Computed properties of ZrNb2VN4 (P2/m)

The starting structure is that of NbN (Fm-3m), with 1/4 of the Nb replaced by Zr and 1/4 of the Nb replaced by V in one ordered arrangement.

r2SCAN: meta-GGA DFT (VASP), gave the structure
PBEsol: plane-wave DFT (Quantum ESPRESSO), relaxed for itself
TM: meta-GGA DFT (VASP), at the r2SCAN geometry
optB88-vdW: plane-wave DFT (VASP), at the r2SCAN geometry

Computing times, on virtual CPUs of a shared AMD EPYC server
Method | k-points | One run
r2SCAN (VASP) | 7×12×7 | not given
r2SCAN (GPAW) | 7×12×7 | 27 min on 8 CPUs
PBEsol (Quantum ESPRESSO) | 7×12×7 | not given
optB88-vdW (VASP) | 7×12×7 | not given
TM (VASP) | 7×12×7 | not given
HSE06 (VASP) | 4×7×4 | not given
One run is the wall time to compute the 8-atom cell from scratch, at fixed geometry with those k-points, plus any analysis of its bands, orbitals and charges, which differs between methods.

A machine-learned potential finds that this structure, once disturbed, distorts and gains at least 17 meV per atom. r2SCAN tends to overstate a metal's moments. TM is Tao and Mo's meta-GGA, which comes from an expansion of the density matrix. The density of states is a broadened average over interpolated bands, and can be 20% or more from the value at the Fermi level itself. The spins were started parallel.

Property | r2SCAN | PBEsol | TM | optB88-vdW
Formation energy (eV/atom) | −1.394 | −1.354 | n/a | n/a
Spin moment per atom (μB) | 0.18 | 0.08 | 0.18 | 0.15
Volume per atom (Å³) | 10.77 | 10.36 | n/a | n/a
Density of states within 0.4 eV of E_F (states/eV per atom) | 0.43 | 0.57 | 0.49 | 0.56

It has no band gap in r2SCAN, and the states at the Fermi level are mainly Nb d and V d.

data_ZrNb2VN4
_symmetry_space_group_name_H-M 'P2/m'
_symmetry_Int_Tables_number 10
_cell_length_a 5.364
_cell_length_b 3.137
_cell_length_c 5.431
_cell_angle_alpha 90
_cell_angle_beta 109.52
_cell_angle_gamma 90
loop_
_atom_site_label
_atom_site_fract_x
_atom_site_fract_y
_atom_site_fract_z
N1 0.2581 0 0.2484
N2 0.7405 0.5 0.2452
V1 0.5 0 0
Zr1 0 0.5 0
Nb1 0 0 0.5
Nb2 0.5 0.5 0.5